Relaxed structures: ZrTi3O8

A uniaxial stress strained ZrTi3O8 along [010]. Positive strain is tensile. Indices refer to the conventional cell of the ordered crystal (C222). On the tetragonal axes of the simpler crystal in which Zr and Ti aren't told apart, [010] is of the type <001>. The atoms and the rest of the lattice relaxed, so that the only stress is the imposed one.

ZrTi3O8 (C222), +0.5% uniaxial strain along [010], relaxed in PBE (VASP):
{"group": "C222", "cell": {"a": 5.44, "b": 10.078, "c": 5.448}, "sites": [["O", "4g", 0, 0.2115, 0], ["O", "4h", 0, 0.2924, 0.5], ["O", "8l", 0.2422, 0.449, 0.7398], ["Ti", "2c", 0, 0.5, 0.5], ["Ti", "4k", 0.25, 0.25, 0.7446], ["Zr", "2a", 0, 0, 0]]}

ZrTi3O8 (C222), +1% uniaxial strain along [010], relaxed in PBE (VASP):
{"group": "C222", "cell": {"a": 5.432, "b": 10.128, "c": 5.439}, "sites": [["O", "4g", 0, 0.2108, 0], ["O", "4h", 0, 0.2928, 0.5], ["O", "8l", 0.2421, 0.4485, 0.7398], ["Ti", "2c", 0, 0.5, 0.5], ["Ti", "4k", 0.25, 0.25, 0.7447], ["Zr", "2a", 0, 0, 0]]}

ZrTi3O8 (C222), +1.5% uniaxial strain along [010], relaxed in PBE (VASP):
{"group": "C222", "cell": {"a": 5.424, "b": 10.178, "c": 5.431}, "sites": [["O", "4g", 0, 0.2101, 0], ["O", "4h", 0, 0.2931, 0.5], ["O", "8l", 0.242, 0.448, 0.7397], ["Ti", "2c", 0, 0.5, 0.5], ["Ti", "4k", 0.25, 0.25, 0.7447], ["Zr", "2a", 0, 0, 0]]}

ZrTi3O8 (C222), +1.5% uniaxial strain along [010], other dimensions held, relaxed in PBE (VASP):
{"group": "C222", "cell": {"a": 5.447, "b": 10.178, "c": 5.457}, "sites": [["O", "4g", 0, 0.2102, 0], ["O", "4h", 0, 0.2931, 0.5], ["O", "8l", 0.242, 0.4481, 0.7397], ["Ti", "2c", 0, 0.5, 0.5], ["Ti", "4k", 0.25, 0.25, 0.7446], ["Zr", "2a", 0, 0, 0]]}
